Relaxed structures: MnPd12Sb3

One point defect at a time was put into MnPd12Sb3: Pd vacancy (site 2 of 5); Pd vacancy (site 4 of 5); Sb vacancy (site 2 of 2). The perfect cell has 32 atoms. Its lattice was held, and the atoms relaxed.

MnPd12Sb3 (P4/mmm), spin-polarized, relaxed in PBEsol:
{"group": "P4/mmm", "cell": {"a": 3.965, "c": 15.765}, "sites": [["Mn", "1a", 0, 0, 0], ["Pd", "1c", 0.5, 0.5, 0], ["Pd", "1d", 0.5, 0.5, 0.5], ["Pd", "2h", 0.5, 0.5, 0.2502], ["Pd", "4i", 0, 0.5, 0.1201], ["Pd", "4i", 0, 0.5, 0.3739], ["Sb", "1b", 0, 0, 0.5], ["Sb", "2g", 0, 0, 0.2393]]}

A neutral Pd vacancy (site 2 of 5) in MnPd12Sb3 (P4/mmm), 32-atom cell, spin-polarized, relaxed in PBEsol:
{"group": "I4/mmm", "cell": {"a": 5.608, "c": 31.53}, "sites": [["Mn", "4d", 0, 0.5, 0.25], ["Pd", "2a", 0, 0, 0], ["Pd", "4e", 0, 0, 0.1244], ["Pd", "4e", 0, 0, 0.25], ["Pd", "4e", 0, 0, 0.3765], ["Pd", "16m", 0.2484, 0.2484, 0.4391], ["Pd", "16m", 0.2496, 0.2496, 0.3104], ["Sb", "4c", 0, 0.5, 0], ["Sb", "8g", 0, 0.5, 0.1295]]}

A neutral Pd vacancy (site 4 of 5) in MnPd12Sb3 (P4/mmm), 32-atom cell, spin-polarized, relaxed in PBEsol:
31
Lattice="-3.9653 3.9653 0 -3.9653 -3.9653 0 3.9653 0 15.765" pbc="T T T"
Mn -3.965 -3.922 0.038
Pd -5.885 -1.983 0.049
Pd -2.046 -1.983 0.049
Mn -3.965 -0.043 0.038
Pd -5.948 0 1.891
Pd -1.983 0 1.891
Pd -3.965 1.983 1.887
Sb -3.965 0.016 3.728
Sb 0 -0.016 3.728
Pd -2.156 -1.983 3.898
Pd -1.809 1.983 3.898
Pd -3.965 1.983 5.695
Pd -5.948 0 5.86
Pd -1.983 0 5.86
Pd -3.965 -1.983 6.018
Pd -1.846 -1.983 7.87
Sb -3.965 -0.004 7.864
Sb 0 0.004 7.864
Pd -2.12 1.983 7.87
Pd 0 1.983 9.748
Pd -1.983 0 9.867
Pd 1.983 0 9.867
Pd 0 -1.983 10.007
Pd -2.087 -1.983 11.837
Pd -1.878 1.983 11.837
Sb -3.965 0.008 12.009
Sb 0 -0.008 12.009
Pd 0 -1.983 13.856
Pd -1.983 0 13.907
Pd 1.983 0 13.907
Pd 0 1.983 13.975

A neutral Sb vacancy (site 2 of 2) in MnPd12Sb3 (P4/mmm), 32-atom cell, spin-polarized, relaxed in PBEsol:
{"group": "I4mm", "cell": {"a": 5.608, "c": 31.53}, "sites": [["Mn", "2a", 0, 0, 0.0021], ["Mn", "2a", 0, 0, 0.5039], ["Pd", "4b", 0, 0.5, 0.0012], ["Pd", "4b", 0, 0.5, 0.1244], ["Pd", "4b", 0, 0.5, 0.2498], ["Pd", "4b", 0, 0.5, 0.3753], ["Pd", "8c", 0.2459, 0.2459, 0.0617], ["Pd", "8c", 0.2497, 0.2497, 0.1853], ["Pd", "8c", 0.2499, 0.2499, 0.9409], ["Pd", "8c", 0.25, 0.25, 0.8127], ["Sb", "2a", 0, 0, 0.2457], ["Sb", "2a", 0, 0, 0.38], ["Sb", "2a", 0, 0, 0.619], ["Sb", "2a", 0, 0, 0.7465], ["Sb", "2a", 0, 0, 0.8795]]}
